Magnetic moments of Rb2LaV2O7 (P-1)

The starting structure is that of Rb2LaNb2O7 (Cmcm), with Nb replaced by V.

VASP relaxed the atoms and the lattice in PBE+U, with PBE PAW potentials (O, V_pv, Rb_sv, La), a 520 eV cutoff, Gaussian smearing of 0.05 eV, U = 3.25 eV on V d and 4×4×4 k-points along the computed cell's own vectors. r2SCAN was run once at that geometry, with no U, from the same starting spins. The spins are collinear and spin–orbit coupling is left out, so no moment has an orbital part. An atom's moment is the part within a sphere round it, so the atoms' moments needn't add up to the cell's. In a test, such moments on V to Ni lay typically 0.2 to 0.4 μB from measured ordered moments. In a test, a search of spin orders like the one below ended with antiparallel spins for three in four known antiferromagnets, and with parallel ones for seven in eight ferromagnets.

Computing times, on virtual CPUs of a shared Intel Xeon server
Method | k-points | Work | Runs | Total CPU time
PBE+U (VASP) | 4×4×4 | 1 cell of 24 atoms, relaxed | 34 | 44 h
r2SCAN (VASP) | 4×4×4 | 1 cell of 24 atoms, fixed geometry | 1 | 4.6 h
A total includes any relaxation, mostly from another method's geometry, and further runs for band edges, spin states, other properties or references, whose cells and meshes can differ.

The PBE+U formation energy is against the pure elements, each relaxed by the same method but with no U on V. It includes the fitted corrections of Wang et al. (2021) that the Materials Project uses: −0.687 eV for each O and −1.700 eV for each V. In a test on known compounds, such values lay typically 0.05 eV per atom from measured enthalpies, and over 0.18 in one case of ten. It doesn't show whether the crystal is stable against other compounds.

Net spin moment of the 24-atom cell: PBE+U gives 2.00 μB, r2SCAN gives 2.00 μB
Formation energy: PBE+U gives −2.690 eV/atom
Volume: PBE+U gives 14.36 Å³ per atom

In PBE+U the state given has parallel spins, and a gap at the computed k-points. Its spins started with sizes of 3 μB on V. The crystal was first relaxed from a start with parallel spins, and two other patterns of signs were then tried at that geometry. The first state was taken further. The nearest other had antiparallel spins that cancel, and lay within 1 meV per atom of V of it, above or below. So small a difference leaves the true order open. While the symmetry was kept, the lowest of these states had partly filled d levels and no gap. So it was relaxed again with no symmetry, which lets the d orbitals fill otherwise. That lowered it by 18 meV per atom, and gave the structure and values here. The orders weren't compared again. Any distortions of under 0.02 Å were then averaged out. The crystal started in the space group Cmcm and ended in P-1. That change may belong to this one state at 0 K, and need not be seen in a sample.

The crystal is triclinic (P-1). Its 24-atom cell in JSON:
{"lattice_angstrom": [[-0.0009, -0.0005, -5.5686], [0.0019, -5.578, -0.0005], [-11.0984, 2.7928, -0.0016]], "species": ["O", "O", "O", "O", "O", "O", "O", "O", "O", "O", "O", "O", "O", "O", "V", "V", "V", "V", "Rb", "Rb", "Rb", "Rb", "La", "La"], "fractional": [[0.242, 0.7776, 0.9938], [0.7593, 0.224, 0.0065], [0.2544, 0.9039, 0.3399], [0.7476, 0.4342, 0.34], [0.7469, 0.0978, 0.6604], [0.2537, 0.5675, 0.6603], [0.4938, 0.5817, 0.1493], [0.0081, 0.5847, 0.1533], [0.5075, 0.4199, 0.851], [0.9932, 0.4169, 0.847], [0.4921, 0.0738, 0.1662], [0.0097, 0.0764, 0.1714], [0.5092, 0.9278, 0.834], [0.9916, 0.9253, 0.8289], [0.7488, 0.3482, 0.1819], [0.2486, 0.8493, 0.1843], [0.2525, 0.6535, 0.8184], [0.7527, 0.1523, 0.816], [0.7515, 0.947, 0.3737], [0.2489, 0.4312, 0.3753], [0.2498, 0.0547, 0.6266], [0.7524, 0.5704, 0.625], [0.2494, 0.2477, 0.0], [0.7519, 0.754, 0.0003]]}

Spin moments in μB, in the same order of atoms:
PBE+U: −0.02 −0.02 −0.01 −0.07 −0.01 −0.07 0.00 0.00 0.00 0.00 0.00 0.00 0.00 0.00 1.00 0.05 1.00 0.05 0.00 0.00 0.00 0.00 0.00 0.00
r2SCAN: −0.02 −0.02 −0.01 −0.09 −0.01 −0.09 0.01 0.01 0.01 0.01 0.00 0.00 0.00 0.00 0.91 0.13 0.91 0.13 0.00 0.00 0.00 0.00 0.00 0.00